Relaxed structures: Ti2Ag

In Ti2Ag, one Ti atom in 18 was replaced by Cd, In or Sn. All runs used one cell of 27 atoms, in which the atoms and the lattice relaxed.

Cd substituting for Ti in Ti2Ag (I4/mmm), 1 in 18, relaxed in r2SCAN (our DFT code):
{"group": "I4mm", "cell": {"a": 8.795, "c": 11.996}, "sites": [["Ag", "2a", 0, 0, 0.6711], ["Ag", "8c", 0.1696, 0.1696, 0.1667], ["Ag", "8d", 0, 0.3334, 0.6654], ["Cd", "2a", 0, 0, 0.0025], ["Ti", "2a", 0, 0, 0.3349], ["Ti", "8c", 0.1641, 0.1641, 0.4935], ["Ti", "8c", 0.1697, 0.1697, 0.8375], ["Ti", "8d", 0, 0.3341, 0.996], ["Ti", "8d", 0, 0.3342, 0.3387]]}

Cd substituting for Ti in Ti2Ag (I4/mmm), 1 in 18, relaxed in PBEsol (our DFT code):
{"group": "I4mm", "cell": {"a": 8.7, "c": 11.912}, "sites": [["Ag", "2a", 0, 0, 0.6716], ["Ag", "8c", 0.1695, 0.1695, 0.1665], ["Ag", "8d", 0, 0.3331, 0.6656], ["Cd", "2a", 0, 0, 0.0022], ["Ti", "2a", 0, 0, 0.3343], ["Ti", "8c", 0.1639, 0.1639, 0.4937], ["Ti", "8c", 0.1701, 0.1701, 0.8376], ["Ti", "8d", 0, 0.3343, 0.3384], ["Ti", "8d", 0, 0.3345, 0.9963]]}

Cd substituting for Ti in Ti2Ag (I4/mmm), 1 in 18, relaxed in optPBE-vdW (VASP):
{"group": "I4mm", "cell": {"a": 8.836, "c": 12.121}, "sites": [["Ag", "2a", 0, 0, 0.6721], ["Ag", "8c", 0.1696, 0.1696, 0.1669], ["Ag", "8d", 0, 0.3332, 0.6655], ["Cd", "2a", 0, 0, 0.0011], ["Ti", "2a", 0, 0, 0.3358], ["Ti", "8c", 0.164, 0.164, 0.4925], ["Ti", "8c", 0.1704, 0.1704, 0.8386], ["Ti", "8d", 0, 0.3341, 0.3394], ["Ti", "8d", 0, 0.3346, 0.9949]]}

Cd substituting for Ti in Ti2Ag (I4/mmm), 1 in 18, relaxed in HSE06 (our DFT code):
{"group": "I4mm", "cell": {"a": 8.8, "c": 12.025}, "sites": [["Ag", "2a", 0, 0, 0.671], ["Ag", "8c", 0.1697, 0.1697, 0.1672], ["Ag", "8d", 0, 0.3337, 0.665], ["Cd", "2a", 0, 0, 0.0032], ["Ti", "2a", 0, 0, 0.3374], ["Ti", "8c", 0.1644, 0.1644, 0.4919], ["Ti", "8c", 0.1691, 0.1691, 0.8388], ["Ti", "8d", 0, 0.3339, 0.3403], ["Ti", "8d", 0, 0.334, 0.9939]]}

In substituting for Ti in Ti2Ag (I4/mmm), 1 in 18, relaxed in r2SCAN (our DFT code):
{"group": "I4mm", "cell": {"a": 8.822, "c": 11.947}, "sites": [["Ag", "2a", 0, 0, 0.6715], ["Ag", "8c", 0.1703, 0.1703, 0.1676], ["Ag", "8d", 0, 0.3333, 0.6651], ["In", "2a", 0, 0, 0.0016], ["Ti", "2a", 0, 0, 0.334], ["Ti", "8c", 0.1635, 0.1635, 0.4932], ["Ti", "8c", 0.1697, 0.1697, 0.8373], ["Ti", "8d", 0, 0.334, 0.9963], ["Ti", "8d", 0, 0.3348, 0.3388]]}

In substituting for Ti in Ti2Ag (I4/mmm), 1 in 18, relaxed in PBEsol (our DFT code):
{"group": "I4mm", "cell": {"a": 8.729, "c": 11.864}, "sites": [["Ag", "2a", 0, 0, 0.6721], ["Ag", "8c", 0.1702, 0.1702, 0.1672], ["Ag", "8d", 0, 0.3331, 0.6654], ["In", "2a", 0, 0, 0.0014], ["Ti", "2a", 0, 0, 0.3336], ["Ti", "8c", 0.1632, 0.1632, 0.4934], ["Ti", "8c", 0.1701, 0.1701, 0.8373], ["Ti", "8d", 0, 0.3346, 0.9965], ["Ti", "8d", 0, 0.3347, 0.3383]]}

In substituting for Ti in Ti2Ag (I4/mmm), 1 in 18, relaxed in optPBE-vdW (VASP):
{"group": "I4mm", "cell": {"a": 8.862, "c": 12.075}, "sites": [["Ag", "2a", 0, 0, 0.6724], ["Ag", "8c", 0.1701, 0.1701, 0.1678], ["Ag", "8d", 0, 0.3332, 0.6652], ["In", "2a", 0, 0, 0.0001], ["Ti", "2a", 0, 0, 0.3351], ["Ti", "8c", 0.1633, 0.1633, 0.4923], ["Ti", "8c", 0.1704, 0.1704, 0.8381], ["Ti", "8d", 0, 0.3342, 0.9952], ["Ti", "8d", 0, 0.3349, 0.3395]]}

In substituting for Ti in Ti2Ag (I4/mmm), 1 in 18, relaxed in HSE06 (our DFT code):
{"group": "I4mm", "cell": {"a": 8.821, "c": 11.978}, "sites": [["Ag", "2a", 0, 0, 0.6713], ["Ag", "8c", 0.1704, 0.1704, 0.1679], ["Ag", "8d", 0, 0.3336, 0.6649], ["In", "2a", 0, 0, 0.0021], ["Ti", "2a", 0, 0, 0.3362], ["Ti", "8c", 0.1639, 0.1639, 0.4915], ["Ti", "8c", 0.169, 0.169, 0.8387], ["Ti", "8d", 0, 0.3338, 0.9943], ["Ti", "8d", 0, 0.3345, 0.3403]]}

Sn substituting for Ti in Ti2Ag (I4/mmm), 1 in 18, relaxed in r2SCAN (our DFT code):
{"group": "I4mm", "cell": {"a": 8.807, "c": 11.991}, "sites": [["Ag", "2a", 0, 0, 0.6722], ["Ag", "8c", 0.1699, 0.1699, 0.1695], ["Ag", "8d", 0, 0.3338, 0.664], ["Sn", "2a", 0, 0, 0.9967], ["Ti", "2a", 0, 0, 0.3351], ["Ti", "8c", 0.1628, 0.1628, 0.4931], ["Ti", "8c", 0.1703, 0.1703, 0.8362], ["Ti", "8d", 0, 0.3322, 0.9968], ["Ti", "8d", 0, 0.336, 0.3395]]}

Sn substituting for Ti in Ti2Ag (I4/mmm), 1 in 18, relaxed in PBEsol (our DFT code):
{"group": "I4mm", "cell": {"a": 8.709, "c": 11.922}, "sites": [["Ag", "2a", 0, 0, 0.6726], ["Ag", "8c", 0.1696, 0.1696, 0.169], ["Ag", "8d", 0, 0.3336, 0.6644], ["Sn", "2a", 0, 0, 0.997], ["Ti", "2a", 0, 0, 0.3351], ["Ti", "8c", 0.1627, 0.1627, 0.4935], ["Ti", "8c", 0.1706, 0.1706, 0.8361], ["Ti", "8d", 0, 0.3329, 0.9967], ["Ti", "8d", 0, 0.3358, 0.339]]}

Sn substituting for Ti in Ti2Ag (I4/mmm), 1 in 18, relaxed in optPBE-vdW (VASP):
{"group": "I4mm", "cell": {"a": 8.834, "c": 12.159}, "sites": [["Ag", "2a", 0, 0, 0.6728], ["Ag", "8c", 0.1696, 0.1696, 0.1698], ["Ag", "8d", 0, 0.3338, 0.664], ["Sn", "2a", 0, 0, 0.9955], ["Ti", "2a", 0, 0, 0.3368], ["Ti", "8c", 0.1628, 0.1628, 0.4923], ["Ti", "8c", 0.1711, 0.1711, 0.8369], ["Ti", "8d", 0, 0.3323, 0.9955], ["Ti", "8d", 0, 0.336, 0.3402]]}

Sn substituting for Ti in Ti2Ag (I4/mmm), 1 in 18, relaxed in HSE06 (our DFT code):
{"group": "I4mm", "cell": {"a": 8.827, "c": 11.953}, "sites": [["Ag", "2a", 0, 0, 0.6717], ["Ag", "8c", 0.1702, 0.1702, 0.1696], ["Ag", "8d", 0, 0.3337, 0.6638], ["Sn", "2a", 0, 0, 0.9985], ["Ti", "2a", 0, 0, 0.336], ["Ti", "8c", 0.1631, 0.1631, 0.4912], ["Ti", "8c", 0.1694, 0.1694, 0.8377], ["Ti", "8d", 0, 0.3322, 0.9953], ["Ti", "8d", 0, 0.3359, 0.3409]]}
